Computed properties of NaGe6 (Cmcm)

This crystal was modelled from NaSi6 (Cmcm) by replacing Si by Ge.

How was it computed?
PBEsol: plane-wave DFT, gave the structure
HSE06: hybrid DFT, relaxed for itself
MACE-MPA-0: machine-learned potential, relaxed for itself

Computing times, on virtual CPUs of a shared AMD EPYC server
Method | k-points | One run
PBEsol | 9×9×3 | 1.8 min on 1 CPU
r2SCAN | 9×9×3 | 54 s on 2 CPUs
HSE03 | 9×9×3 | 73 s on 16 CPUs
HSE06 | 9×9×3 | 75 s on 16 CPUs
MACE-MPA-0 | n/a | under 1 s on 1 CPU
One run is the wall time to compute the 14-atom cell from scratch, at fixed geometry with those k-points, plus any analysis of its bands, orbitals and charges, which differs between methods.

HSE06 tends to make a metal's bands too wide and its moments too large, so a GGA is often nearer to measurement. The density of states is a broadened average over interpolated bands, and can be 20% or more from the value at the Fermi level itself.

Where are the atoms?
The crystal is orthorhombic (Cmcm). Its primitive cell in POSCAR format:
NaGe6
1.0
2.0448 -5.8291 0
2.0448 5.8291 0
0 0 13.0066
Na Ge
2 12
Direct
0.7988 0.2012 0.25
0.2012 0.7988 0.75
0.9272 0.0728 0.6553
0.0728 0.9272 0.3447
0.0728 0.9272 0.1553
0.9272 0.0728 0.8447
0.7419 0.2581 0.5555
0.2581 0.7419 0.4445
0.2581 0.7419 0.0555
0.7419 0.2581 0.9445
0.5273 0.4727 0.5932
0.4727 0.5273 0.4068
0.4727 0.5273 0.0932
0.5273 0.4727 0.9068

What does the calculation predict?
Property | Method and value
Formation energy (eV/atom) | PBEsol gives −0.010, HSE06 gives 0.042, MACE-MPA-0 gives −0.026
Volume per atom (Å³) | PBEsol gives 22.15, HSE06 gives 22.36, MACE-MPA-0 gives 22.59
Bulk modulus (GPa) | PBEsol gives 52, MACE-MPA-0 gives 52
Density of states within 0.4 eV of E_F (states/eV per atom) | PBEsol gives 0.31, HSE06 gives 0.27
Shear modulus (GPa) | PBEsol gives 17, MACE-MPA-0 gives 23
Debye temperature from elasticity (K) | PBEsol gives 219, MACE-MPA-0 gives 256

It has no band gap in PBEsol, and the states at the Fermi level are mainly Ge p and Ge s. It has none in HSE03 or HSE06 either.

What is known of its stability?
At 0 K, PBEsol finds no imaginary vibration at the zone centre.